Trigonal AuCu4In from first principles

This crystal was built from AuAg4In (P3m1; itself made from Ag by substitution) by replacing Ag by Cu.

Structure relaxed by r2SCAN in our DFT code. Relaxed separately: the hybrid HSE06 (our DFT code).

Computing times, on virtual CPUs of a shared AMD EPYC server
Method | k-points | One run
r2SCAN (our DFT code) | 15×15×3 | 72 s on 1 CPU
r2SCAN+SOC (our DFT code) | 15×15×3 | 2.6 min on 1 CPU
OFR2 (VASP) | 15×15×3 | not given
HSE06 (our DFT code) | 12×12×3 | 48 s on 6 CPUs
One run is the wall time to compute the 6-atom cell from scratch, at fixed geometry with those k-points, plus any analysis of its bands, orbitals and charges, which differs between methods.

The plasma energy is the unscreened one, from the bands' slopes on the Fermi surface, which was sampled on a fine grid of its own, and not on the k-mesh. It is not the plasmon's energy, which is shifted by transitions between bands. Among metals that have been measured, Drude fits to optical data mostly come within 10% of such values for simple and noble metals. They are up to about 40% lower for transition metals and their compounds, and lower still for strongly correlated ones. The mean over directions is a root mean square. Spin-orbit coupling can matter with Au: in tests on metals with 5d elements, it lowered the plasma energy by 5% typically and 17% at most. The product ρλ of resistivity and mean free path follows from the Fermi surface alone, which was sampled on a fine grid of its own, and not on the k-mesh. It assumes one mean free path λ for all electrons, and gives neither ρ nor λ by itself. The smaller it is, the less resistivity a thin film's or wire's surfaces add. As a guide to real films it is rough: among metals that have been measured, fits to resistivity against thickness match it for some, and are larger for most, at times tenfold. The mean over directions is a harmonic one. Spin-orbit coupling can matter with Au: in tests on W and Pt, it raised ρλ by 10 to 25%. HSE06 tends to make a metal's bands too wide and its moments too large, so a GGA is often nearer to measurement.

The crystal is trigonal (P3m1). Its primitive cell in extended XYZ format, in Å:
6
Lattice="2.8544 0 0 -1.4272 2.472 0 0 0 12.4592" pbc="T T T"
Cu 1.427 0.824 1.218
Cu 0 0 3.084
Cu 1.427 0.824 4.958
Cu 1.427 0.824 9.398
In 0 0 7.189
Au 0 0 11.532

Formation energy (eV/atom): r2SCAN gives 0.177, HSE06 gives 0.121
Volume per atom (Å³): r2SCAN gives 14.65, HSE06 gives 15.15
Drude plasma energy (mean over directions), in eV: r2SCAN gives 6.85
Resistivity times mean free path, ρλ (mean over directions), in 10⁻¹⁶ Ω m²: r2SCAN gives 10.6

It has no band gap in r2SCAN. It has none in HSE06 either.

At 0 K, PBEsol in our DFT code finds an imaginary vibration in a supercell of 300 atoms, which may only come from too few k-points, though PBEsol in the program VASP finds no imaginary vibration at the zone centre. In r2SCAN it is unstable against its elements.